Ti2WB6 (R-3m)

This crystal was modelled from MoB2 (P6/mmm) by replacing 33.3% of the Mo by W in an ordered pattern, then replacing Mo by Ti.

We optimised the atoms and lattice with plane-wave r2SCAN in our DFT code, keeping the symmetry. We then ran RPA@r2SCAN (VASP) on the result. For comparison we relaxed it with the hybrid HSE06 (our DFT code) and PBEsol (our DFT code).

Computing times, on virtual CPUs of a shared AMD EPYC server
Method | k-points | One run
r2SCAN (our DFT code) | 8×8×8 | 33 s on 1 CPU
PBEsol (our DFT code) | 8×8×8 | 15 s on 1 CPU
rSCAN (VASP) | 8×8×8 | not given
rMS-RPBEl (VASP) | 8×8×8 | not given
HSE06 (our DFT code) | 8×8×8 | 42 s on 4 CPUs
HISS (our DFT code) | 8×8×8 | 41 s on 4 CPUs
RPA@r2SCAN (VASP) | n/a | not given
PBEsol+DMFT (w2dynamics) | 12×12×12 | not given
One run is the wall time to compute the 9-atom cell from scratch, at fixed geometry with those k-points, plus any analysis of its bands, orbitals and charges, which differs between methods. The RPA's time for a cell covers about twenty starts of its program, on the primitive cell and several k-meshes, which count as one run. DMFT's k-points and times are for primitive cells, which can have fewer atoms, and one run covers its bands and all the iterations of its loop.

The RPA's numerical error is about 5 meV per atom in a crystal with a clear gap and 15 in one without, or at times three times that, so it doesn't resolve smaller differences. HSE06 tends to make a metal's bands too wide and its moments too large, so a GGA is often nearer to measurement. The density of states is a broadened average over interpolated bands, and can be 20% or more from the value at the Fermi level itself.

The crystal is trigonal (R-3m). Its primitive cell in POSCAR format:
Ti2WB6
1.0
-1.5196 -2.6319 3.1929
3.0391 0 3.1929
-1.5196 2.6319 3.1929
B W Ti
6 1 2
Direct
0.832 0.168 0.5
0.168 0.5 0.832
0.5 0.832 0.168
0.832 0.5 0.168
0.168 0.832 0.5
0.5 0.168 0.832
0 0 0
0.3339 0.3339 0.3339
0.6661 0.6661 0.6661

Property | r2SCAN | HSE06 | PBEsol | RPA@r2SCAN
Formation energy (eV/atom) | −0.834 | −0.859 | −0.870 | −0.780
Volume per atom (Å³) | 8.51 | 8.42 | 8.40 | n/a
Bulk modulus (GPa) | n/a | 304 | 297 | n/a
Density of states at E_F (states/eV per atom) | 0.25 | 0.21 | 0.25 | n/a
Shear modulus (GPa) | n/a | 259 | 251 | n/a
Debye temperature from elasticity (K) | n/a | 944 | 929 | n/a
Highest phonon at Γ (cm⁻¹) | 877 | 896 | 888 | n/a

It has no band gap in r2SCAN, and the states at the Fermi level are mainly Ti d, W d and B p. It has none in HSE06 or HISS either. Dynamical mean-field theory (PBEsol+DMFT in w2dynamics; U = 3.7 eV and J = 0.57 eV on Ti d) describes the paramagnet at 600 K. Such results depend on U and J. The paramagnet is a Fermi liquid. It has a mass enhancement of 1.1 and no large unscreened d moment.

At 0 K, r2SCAN finds no imaginary vibration at the zone centre.